LuPO3 (R-3c)

This crystal was built from LuBO3 (R-3c) by replacing B by P.

How was it computed?
The geometry is from r2SCAN (VASP, 520 eV cutoff) under symmetry constraints. Values from PBEsol (VASP) follow a separate relaxation.

Computing times, on virtual CPUs of a shared Intel Xeon server
Method | k-points | One run
r2SCAN (VASP) | 8×8×8 | not given
r2SCAN (GPAW) | 8×8×8 | 7.9 min on 8 CPUs
PBEsol (VASP) | 8×8×8 | not given
One run is the wall time to compute the 10-atom cell from scratch, at fixed geometry with those k-points, plus any analysis of its bands, orbitals and charges, which differs between methods.

The cell's proportions changed by 22% as it relaxed. A machine-learned potential finds that this structure, once disturbed, distorts and gains at least 538 meV per atom. The formation energy's elemental references include orthorhombic P. The density of states is a broadened average over interpolated bands, and can be 20% or more from the value at the Fermi level itself.

What does the calculation predict?
Formation energy (eV/atom): r2SCAN gives −2.192, PBEsol gives −2.111
Volume per atom (Å³): r2SCAN gives 12.90, PBEsol gives 12.71
Density of states at E_F (states/eV per atom): r2SCAN gives 0.65, PBEsol gives 0.61
Highest phonon at Γ (cm⁻¹): PBEsol gives 498

It has no band gap in r2SCAN, and the states at the Fermi level are mainly O p and P p. The machine-learned potential SevenNet-l3i5 has no result, as it relaxes the crystal to another structure.

What is known of its stability?
At 0 K, PBEsol finds it unstable, with imaginary vibration at the zone centre (down to 569i cm⁻¹).

Where are the atoms?
{"space_group": "R-3c (No. 167, hexagonal axes)", "abc_angstrom": [5.465, 5.465, 14.966], "angles": [90, 90, 120], "sites": [["P", "6a", 0, 0, 0.25], ["O", "18e", 0, 0.6912, 0.25], ["Lu", "6b", 0, 0, 0]]}